Relaxed structures: TaWN

Films of TaWN with (10-10) faces were cut to different thicknesses. Each has the bulk's composition, and bare surfaces. The in-plane lattice was held at the bulk's, and all atoms relaxed.

TaWN (P31m), relaxed in PBEsol:
{"group": "P31m", "cell": {"a": 5.183, "c": 4.879}, "sites": [["N", "1a", 0, 0, 0.0095], ["N", "2b", "1/3", "2/3", 0.4886], ["Ta", "3c", 0, 0.3291, 0.7511], ["W", "3c", 0, 0.6807, 0.2533]]}

TaWN (P31m), relaxed in r2SCAN+D3(BJ)-ATM:
{"group": "P31m", "cell": {"a": 5.193, "c": 4.9}, "sites": [["N", "1a", 0, 0, 0.009], ["N", "2b", "1/3", "2/3", 0.4885], ["Ta", "3c", 0, 0.3286, 0.7514], ["W", "3c", 0, 0.6823, 0.2532]]}

The (10-10) surface of TaWN (P31m), 4.5 Å film, relaxed in r2SCAN:
9
Lattice="5.2017 0 0 0 4.9097 0 0 0 15.9922" pbc="T T F"
N 0.036 2.417 6.466
Ta 3.555 1.391 6.614
W 1.654 3.528 6.799
N 2.671 0.114 7.996
Ta 0.802 1.118 7.996
W 4.243 3.735 7.996
W 1.654 3.528 9.193
Ta 3.555 1.391 9.378
N 0.036 2.417 9.526

The (10-10) surface of TaWN (P31m), 4.5 Å film, relaxed in PBEsol:
9
Lattice="5.1825 0 0 0 4.8795 0 0 0 15.9922" pbc="T T F"
N 0.031 2.414 6.464
Ta 3.534 1.374 6.615
W 1.649 3.514 6.796
N 2.665 0.097 7.996
Ta 0.802 1.111 7.996
W 4.244 3.706 7.996
W 1.649 3.514 9.196
Ta 3.534 1.374 9.377
N 0.031 2.414 9.528

The (10-10) surface of TaWN (P31m), 4.5 Å film, relaxed in r2SCAN+D3(BJ)-ATM:
9
Lattice="5.1925 0 0 0 4.9008 0 0 0 15.9922" pbc="T T F"
N 0.036 2.412 6.464
Ta 3.545 1.385 6.61
W 1.654 3.525 6.797
N 2.666 0.115 7.996
Ta 0.799 1.118 7.996
W 4.237 3.726 7.996
W 1.654 3.525 9.195
Ta 3.545 1.385 9.383
N 0.036 2.412 9.528

The (10-10) surface of TaWN (P31m), 9.0 Å film, relaxed in r2SCAN:
18
Lattice="5.2017 0 0 0 4.9097 0 0 0 20.4806" pbc="T T F"
N 0.017 2.46 6.479
Ta 3.549 1.38 6.582
W 1.72 3.424 6.767
N 2.594 0.004 7.92
Ta 0.859 1.193 7.996
W 4.271 3.709 7.966
W 1.767 3.709 9.445
Ta 3.435 1.239 9.462
N 5.195 2.521 9.491
Ta 0.834 1.239 11.019
N 2.594 2.521 10.99
W 4.368 3.709 11.035
Ta 3.46 1.193 12.484
W 1.67 3.709 12.515
N 5.195 0.004 12.561
W 4.321 3.424 13.714
Ta 0.948 1.38 13.898
N 2.618 2.46 14.001

The (10-10) surface of TaWN (P31m), 9.0 Å film, relaxed in PBEsol:
18
Lattice="5.1825 0 0 0 4.8795 0 0 0 20.4806" pbc="T T F"
N 0.006 2.457 6.453
Ta 3.538 1.353 6.602
W 1.695 3.432 6.779
N 2.593 4.875 7.95
Ta 0.856 1.188 7.987
W 4.265 3.678 7.977
Ta 3.431 1.228 9.474
N 5.179 2.502 9.491
W 1.759 3.684 9.463
Ta 0.84 1.228 11.007
N 2.588 2.502 10.989
W 4.35 3.684 11.018
Ta 3.447 1.188 12.494
W 1.673 3.678 12.504
N 0.001 4.875 12.531
W 4.286 3.432 13.702
Ta 0.947 1.353 13.878
N 2.598 2.457 14.028

The (10-10) surface of TaWN (P31m), 9.0 Å film, relaxed in r2SCAN+D3(BJ)-ATM:
18
Lattice="5.1925 0 0 0 4.9008 0 0 0 20.4806" pbc="T T F"
N 0.017 2.456 6.48
Ta 3.541 1.375 6.584
W 1.718 3.421 6.769
N 2.59 0.003 7.925
Ta 0.857 1.191 7.998
W 4.266 3.703 7.971
W 1.763 3.704 9.45
Ta 3.429 1.235 9.464
N 5.186 2.515 9.492
Ta 0.833 1.235 11.016
N 2.59 2.515 10.989
W 4.36 3.704 11.031
Ta 3.453 1.191 12.482
W 1.669 3.703 12.51
N 5.186 0.003 12.556
W 4.314 3.421 13.712
Ta 0.945 1.375 13.896
N 2.613 2.456 14

The (10-10) surface of TaWN (P31m), 13.5 Å film, relaxed in r2SCAN:
27
Lattice="5.2017 0 0 0 4.9097 0 0 0 24.9689" pbc="T T F"
N 0.021 2.452 6.493
Ta 3.533 1.395 6.579
W 1.724 3.428 6.744
N 2.602 4.908 7.903
Ta 0.85 1.174 7.996
W 4.278 3.703 7.976
Ta 3.436 1.229 9.447
W 1.785 3.687 9.418
N 0 2.516 9.49
Ta 0.854 1.233 10.999
N 2.597 2.518 10.993
W 4.358 3.685 11.041
Ta 3.481 1.225 12.484
W 1.671 3.7 12.484
N 5.194 4.867 12.484
W 4.358 3.685 13.928
Ta 0.854 1.233 13.97
N 2.597 2.518 13.976
Ta 3.436 1.229 15.522
N 0 2.516 15.479
W 1.785 3.687 15.551
Ta 0.85 1.174 16.973
W 4.278 3.703 16.993
N 2.602 4.908 17.065
W 1.724 3.428 18.225
Ta 3.533 1.395 18.39
N 0.021 2.452 18.476

The (10-10) surface of TaWN (P31m), 13.5 Å film, relaxed in PBEsol:
27
Lattice="5.1825 0 0 0 4.8795 0 0 0 24.9689" pbc="T T F"
N 0.009 2.457 6.475
Ta 3.519 1.374 6.604
W 1.701 3.437 6.764
N 2.599 4.869 7.941
Ta 0.847 1.172 7.991
W 4.27 3.675 7.999
W 1.773 3.662 9.444
Ta 3.43 1.222 9.461
N 0.003 2.495 9.499
Ta 0.854 1.22 10.998
N 2.589 2.497 10.998
W 4.34 3.66 11.037
Ta 3.467 1.212 12.484
W 1.675 3.669 12.484
N 5.179 4.832 12.484
W 4.34 3.66 13.932
Ta 0.854 1.22 13.971
N 2.589 2.497 13.971
Ta 3.43 1.222 15.508
N 0.003 2.495 15.47
W 1.773 3.662 15.525
Ta 0.847 1.172 16.978
W 4.27 3.675 16.97
N 2.599 4.869 17.028
W 1.701 3.437 18.205
Ta 3.519 1.374 18.365
N 0.009 2.457 18.494

The (10-10) surface of TaWN (P31m), 13.5 Å film, relaxed in r2SCAN+D3(BJ)-ATM:
27
Lattice="5.1925 0 0 0 4.9008 0 0 0 24.9689" pbc="T T F"
N 0.02 2.451 6.497
Ta 3.526 1.389 6.584
W 1.722 3.424 6.75
N 2.597 4.898 7.913
Ta 0.848 1.172 8.002
W 4.272 3.697 7.985
W 1.78 3.682 9.427
Ta 3.43 1.226 9.453
N 5.192 2.511 9.495
Ta 0.852 1.229 11.001
N 2.593 2.513 10.996
W 4.351 3.679 11.042
Ta 3.474 1.221 12.484
W 1.669 3.693 12.484
N 5.185 4.858 12.484
W 4.351 3.679 13.927
Ta 0.852 1.229 13.968
N 2.593 2.513 13.973
Ta 3.43 1.226 15.516
N 5.192 2.511 15.474
W 1.78 3.682 15.542
Ta 0.848 1.172 16.967
W 4.272 3.697 16.984
N 2.597 4.898 17.056
W 1.722 3.424 18.219
Ta 3.526 1.389 18.385
N 0.02 2.451 18.472

The (10-10) surface of TaWN (P31m), 18.0 Å film, relaxed in r2SCAN:
36
Lattice="5.2017 0 0 0 4.9097 0 0 0 29.4573" pbc="T T F"
N 0.022 2.451 6.481
Ta 3.531 1.396 6.567
W 1.724 3.428 6.731
N 2.602 4.907 7.892
Ta 0.852 1.173 7.984
W 4.274 3.699 7.96
Ta 3.436 1.224 9.44
W 1.785 3.686 9.412
N 5.2 2.514 9.479
Ta 0.857 1.23 10.988
N 2.6 2.516 10.983
W 4.362 3.682 11.036
Ta 3.484 1.224 12.476
W 1.663 3.684 12.483
N 5.199 4.869 12.471
W 4.374 3.668 13.903
Ta 0.851 1.229 13.951
N 2.6 2.518 13.979
Ta 3.452 1.229 15.506
N 5.201 2.518 15.478
W 1.773 3.668 15.555
Ta 0.883 1.224 16.981
W 4.264 3.684 16.975
N 2.598 4.869 16.986
W 1.761 3.682 18.421
Ta 3.458 1.23 18.47
N 5.2 2.516 18.474
Ta 0.836 1.224 20.017
N 2.6 2.514 19.978
W 4.385 3.686 20.045
Ta 3.452 1.173 21.474
W 1.673 3.699 21.497
N 0.001 4.907 21.565
W 4.325 3.428 22.726
Ta 0.931 1.396 22.891
N 2.623 2.451 22.976

The (10-10) surface of TaWN (P31m), 18.0 Å film, relaxed in PBEsol:
36
Lattice="5.1825 0 0 0 4.8795 0 0 0 29.4573" pbc="T T F"
N 0.009 2.456 6.474
Ta 3.516 1.375 6.602
W 1.699 3.438 6.76
N 2.598 4.868 7.939
Ta 0.848 1.169 7.987
W 4.265 3.673 7.992
W 1.771 3.661 9.446
Ta 3.431 1.218 9.462
N 0.001 2.494 9.496
Ta 0.857 1.219 10.995
N 2.592 2.497 10.998
W 4.344 3.658 11.041
Ta 3.471 1.215 12.484
W 1.667 3.657 12.492
N 0 4.835 12.479
W 4.356 3.645 13.916
Ta 0.852 1.219 13.958
N 2.593 2.498 13.981
Ta 3.443 1.219 15.5
N 0.002 2.498 15.476
W 1.765 3.645 15.541
Ta 0.88 1.215 16.973
W 4.258 3.657 16.965
N 2.591 4.835 16.978
W 1.753 3.658 18.416
Ta 3.448 1.219 18.463
N 0 2.497 18.459
Ta 0.84 1.218 19.996
N 2.592 2.494 19.961
W 4.362 3.661 20.011
Ta 3.439 1.169 21.47
W 1.674 3.673 21.465
N 0.007 4.868 21.518
W 4.291 3.438 22.697
Ta 0.924 1.375 22.855
N 2.601 2.456 22.983

The (10-10) surface of TaWN (P31m), 18.0 Å film, relaxed in r2SCAN+D3(BJ)-ATM:
36
Lattice="5.1925 0 0 0 4.9008 0 0 0 29.4573" pbc="T T F"
N 0.021 2.449 6.491
Ta 3.525 1.39 6.578
W 1.721 3.423 6.742
N 2.596 4.896 7.906
Ta 0.849 1.17 7.994
W 4.268 3.693 7.974
W 1.78 3.68 9.424
Ta 3.43 1.221 9.45
N 5.191 2.509 9.488
Ta 0.856 1.227 10.994
N 2.595 2.511 10.991
W 4.354 3.676 11.041
Ta 3.478 1.221 12.48
W 1.662 3.678 12.486
N 5.19 4.861 12.476
W 4.367 3.663 13.907
Ta 0.851 1.227 13.954
N 2.596 2.513 13.98
Ta 3.447 1.227 15.504
N 0 2.513 15.477
W 1.77 3.663 15.55
Ta 0.882 1.221 16.977
W 4.258 3.678 16.971
N 2.594 4.861 16.981
W 1.758 3.676 18.416
Ta 3.452 1.227 18.464
N 5.192 2.511 18.467
Ta 0.834 1.221 20.007
N 2.594 2.509 19.969
W 4.376 3.68 20.033
Ta 3.446 1.17 21.464
W 1.671 3.693 21.483
N 0 4.896 21.551
W 4.317 3.423 22.715
Ta 0.928 1.39 22.88
N 2.617 2.449 22.967
